Crystal record: ThZn4C4 (I4/m)

ThZn4C4 was derived from ThAl4C4 (I4/m) by replacing Al by Zn.

Method
r2SCAN: meta-GGA DFT, gave the structure
PBEsol: plane-wave DFT, relaxed for itself
PET-OMat-S: machine-learned potential, relaxed for itself

Computing times, on virtual CPUs of a shared Intel Xeon (Granite Rapids) server
Method | k-points | One run
r2SCAN | 9×9×9 | 4 min on 1 CPU
PBEsol | 9×9×9 | 90 s on 1 CPU
r2SCAN+SOC | 9×9×9 | 11 min on 2 CPUs
PET-OMat-S | n/a | under 1 s on 1 CPU
One run is the wall time to compute the 9-atom cell from scratch, at fixed geometry with those k-points, plus any analysis of its bands, orbitals and charges, which differs between methods.

A machine-learned potential finds that this structure, once disturbed, distorts and gains at least 284 meV per atom. The formation energy's elemental references include diamond-cubic C. The density of states is a broadened average over interpolated bands, and can be 20% or more from the value at the Fermi level itself.

Properties
Method | Formation energy (eV/atom) | Volume per atom (Å³) | Density of states at E_F (states/eV per atom) | Highest phonon at Γ (cm⁻¹)
r2SCAN | 0.656 | 12.92 | 0.74 | n/a
PBEsol | 0.739 | 12.61 | 0.76 | 558
PET-OMat-S | 0.701 | 13.10 | n/a | 531

It has no band gap in r2SCAN.

Stability
At 0 K, r2SCAN finds it unstable against strain. In r2SCAN it is unstable against its elements.

Structure
The crystal is tetragonal (I4/m). Its primitive cell in fractional coordinates:
a, b, c = 6.099, 6.099, 6.099 Å; α, β, γ = 94.42°, 94.42°, 147.76°
C 0.5825 0.7404 0.3229
C 0.4175 0.2596 0.6771
C 0.2596 0.5825 0.8421
C 0.7404 0.4175 0.1579
Zn 0.1673 0.3538 0.5211
Zn 0.8327 0.6462 0.4789
Zn 0.6462 0.1673 0.8135
Zn 0.3538 0.8327 0.1865
Th 0 0 0